Ag2B (Immm)

This crystal was derived from Pd2B (Pnnm) by replacing Pd by Ag.

Method
r2SCAN: meta-GGA DFT (our DFT code), gave the structure
HSE06: hybrid DFT (our DFT code), relaxed for itself
PBEsol: plane-wave DFT (our DFT code), relaxed for itself
RPA@r2SCAN: random-phase approximation (VASP), at the r2SCAN geometry

Computing times, on virtual CPUs of a shared AMD EPYC server
Method | k-points | One run
r2SCAN (our DFT code) | 9×8×13 | 61 s on 1 CPU
PBEsol (our DFT code) | 9×8×13 | 46 s on 1 CPU
r2SCAN+SOC (our DFT code) | 9×8×13 | 74 s on 2 CPUs
r2SCAN-L (VASP) | 9×8×13 | not given
HSE06 (our DFT code) | 7×7×11 | 42 s on 6 CPUs
RPA@r2SCAN (VASP) | n/a | not given
One run is the wall time to compute the 6-atom cell from scratch, at fixed geometry with those k-points, plus any analysis of its bands, orbitals and charges, which differs between methods. The RPA's time for a cell covers about twenty starts of its program, on the primitive cell and several k-meshes, which count as one run.

The cell's proportions changed by 63% as it relaxed. To within 0.02 Å, the relaxed crystal has the higher symmetry Fm-3m. In a test of crystals so near a higher symmetry, about one in twenty had stopped over 1 meV per atom short of its minimum. The RPA's numerical error is about 5 meV per atom in a crystal with a clear gap and 15 in one without, or at times three times that, so it doesn't resolve smaller differences. HSE06 tends to make a metal's bands too wide and its moments too large, so a GGA is often nearer to measurement. The density of states is a broadened average over interpolated bands, and can be 20% or more from the value at the Fermi level itself.

Structure
data_Ag2B
_symmetry_space_group_name_H-M 'Immm'
_symmetry_Int_Tables_number 71
_cell_length_a 3.956
_cell_length_b 3.962
_cell_length_c 5.595
_cell_angle_alpha 90
_cell_angle_beta 90
_cell_angle_gamma 90
loop_
_atom_site_label
_atom_site_fract_x
_atom_site_fract_y
_atom_site_fract_z
B1 0 0 0
Ag1 0.5 0 0.2496

Properties
Formation energy (eV/atom): r2SCAN gives 0.817, HSE06 gives 0.927, PBEsol gives 0.744, RPA@r2SCAN gives 0.880
Volume per atom (Å³): r2SCAN gives 14.61, HSE06 gives 14.74, PBEsol gives 14.15
Bulk modulus (GPa): HSE06 gives 115, PBEsol gives 141
Density of states within 0.4 eV of E_F (states/eV per atom): r2SCAN gives 0.41, HSE06 gives 0.36, PBEsol gives 0.42

It has no band gap in r2SCAN, and the states at the Fermi level are mainly B p and Ag d. It has none in HSE06 either.

Stability
At 0 K, r2SCAN finds no imaginary vibration at the zone centre, though HSE06 finds a vibration that is very soft or unstable. In r2SCAN it is unstable against its elements.